Relaxed structures: W4Se5Te3

One point defect at a time was put into W4Se5Te3: W vacancy (site 4 of 4); Se interstitial. The perfect cell has 24 atoms. Its lattice was held, and the atoms relaxed.

W4Se5Te3 (Cm), relaxed in rVV10:
{"group": "Cm", "cell": {"a": 27.951, "b": 3.44, "c": 5.953, "beta": 102.28}, "sites": [["Se", "2a", 0.0646, 0.5, 0.898], ["Se", "2a", 0.0648, 0, 0.3978], ["Se", "2a", 0.1866, 0, 0.5207], ["Se", "2a", 0.1868, 0.5, 0.0188], ["Se", "2a", 0.3117, 0, 0.9792], ["Te", "2a", 0.3038, 0.5, 0.4703], ["Te", "2a", 0.4412, 0.5, 0.6071], ["Te", "2a", 0.4433, 0, 0.1112], ["W", "2a", 0.1256, 0, 0.7924], ["W", "2a", 0.1258, 0.5, 0.292], ["W", "2a", 0.3726, 0.5, 0.2004], ["W", "2a", 0.3727, 0, 0.7122]]}

A neutral W vacancy (site 4 of 4) in W4Se5Te3 (Cm), 24-atom cell, relaxed in rVV10:
23
Lattice="-5.9533 3.4402 -0.0001 5.9533 3.4402 0.0001 2.9715 1.7201 -13.6561" pbc="T T T"
Te 1.938 3.446 -12.204
Te 1.937 6.879 -12.202
Te 4.864 5.161 -12.119
Te -0.996 5.161 -11.666
W 3.706 3.657 -10.038
W 1.34 5.161 -10.012
W 3.705 6.665 -10.037
Te -1.02 5.161 -8.399
Te 5.217 5.161 -8.393
Se 1.922 3.41 -8.333
Se 1.922 6.911 -8.332
Se 1.01 1.72 -5.151
Se -1.971 3.432 -5.166
Se 3.979 3.447 -5.163
Se 1.013 5.159 -5.168
W -0.976 1.721 -3.491
W -3.954 3.437 -3.498
W 1.997 3.442 -3.493
W -0.976 5.158 -3.506
Se 1.012 1.714 -1.824
Se -1.973 3.443 -1.832
Se 3.984 3.436 -1.835
Se 1.006 5.165 -1.829

A neutral Se interstitial in W4Se5Te3 (Cm), 24-atom cell, relaxed in rVV10 (doubtful: the cells may differ in a second way, such as a distortion that only some of them made, so their differences needn't come from the stated change):
25
Lattice="-5.9533 3.4402 -0.0001 5.9533 3.4402 0.0001 2.9715 1.7201 -13.6561" pbc="T T T"
Te 2.43 7.697 -11.896
Te -0.517 5.968 -11.846
Te 5.45 5.964 -11.823
Te 2.413 4.199 -11.48
W -1.567 4.251 -9.951
W 4.535 4.252 -9.891
W 1.443 6.097 -9.886
W 1.438 2.384 -9.847
Se 2.457 4.253 -8.317
Se -3.462 4.235 -8.193
Te -0.542 2.564 -8.04
Te -0.529 5.947 -8.045
Se 3.481 2.661 -5.358
Se 6.473 4.377 -5.362
Se 3.502 6.069 -5.372
Se 0.549 4.35 -5.348
W 1.544 6.134 -3.759
W 1.539 2.608 -3.706
W -1.499 4.37 -3.74
W 4.491 4.361 -3.691
Se 0.551 4.425 -2.222
Se -2.475 2.657 -2.051
Se 0.54 0.9 -2.038
Se 3.505 2.635 -2.013
Se -0.079 3.29 -0.097
